Hexagonal LaCo4C from first principles

The starting structure is that of TmFe4B (P6/mmm), with Fe replaced by Co, B replaced by C, and Tm replaced by La.

Method
VASP relaxed the atoms and the lattice in PBE, with PBE PAW potentials (C, Co, La), a 520 eV cutoff, Gaussian smearing of 0.1 eV and 6×6×4 k-points along the computed cell's own vectors. The spins are collinear and spin–orbit coupling is left out, so no moment has an orbital part. An atom's moment is the part within a sphere round it, so the atoms' moments needn't add up to the cell's. In a test, such moments on V to Ni lay typically 0.2 to 0.4 μB from measured ordered moments. In a test, a search of spin orders like the one below ended with antiparallel spins for three in four known antiferromagnets, and with parallel ones for seven in eight ferromagnets.

Computing times, on virtual CPUs of a shared Intel Xeon server
Method | k-points | Work | Runs | Total CPU time
PBE (VASP) | 6×6×4 | 1 cell of 12 atoms, relaxed | 6 | 10 h
A total includes any relaxation, mostly from another method's geometry, and further runs for band edges, spin states, other properties or references, whose cells and meshes can differ.

A machine-learned potential finds that the relaxed structure, once disturbed, distorts and gains about 9 meV per atom or more. The PBE formation energy is against the pure elements, each relaxed by the same method, and has no fitted corrections. In a test on known compounds, such values lay typically 0.05 eV per atom from measured enthalpies, and over 0.18 in one case of ten. It doesn't show whether the crystal is stable against other compounds.

Structure
The crystal is hexagonal (P6/mmm). Its 12-atom cell in POSCAR format:
LaCo4C
1.0
5.111 0 0
-2.5555 4.4262 0
0 0 6.7096
C Co La
2 8 2
Direct
0.6667 0.3333 0.5
0.3333 0.6667 0.5
0.6667 0.3333 0
0.3333 0.6667 0
0.5 0.5 0.6952
0.5 0 0.6952
0 0.5 0.6952
0.5 0.5 0.3048
0.5 0 0.3048
0 0.5 0.3048
0 0 0
0 0 0.5

Spin moments in μB, in the same order of atoms:
PBE: −0.02 −0.02 1.62 1.62 0.47 0.47 0.47 0.47 0.47 0.47 −0.12 −0.11

Results
Property | Method and value
Net spin moment of the 12-atom cell | PBE gives 5.47 μB
Formation energy | PBE gives −0.083 eV/atom
Volume | PBE gives 12.65 Å³ per atom

In PBE the state given has parallel spins, and no gap or one of under 0.1 eV. Its spins started with sizes of 2.5 μB on Co. The crystal was first relaxed from a start with parallel spins, and two other patterns of signs were then tried at that geometry. The first state is the one given. The nearest other had antiparallel spins that cancel, and lay 16 meV per atom of Co above it. An order that wasn't tried may lie lower. The relaxation kept the symmetry of the atoms and their starting spins. Any distortions of under 0.02 Å were then averaged out.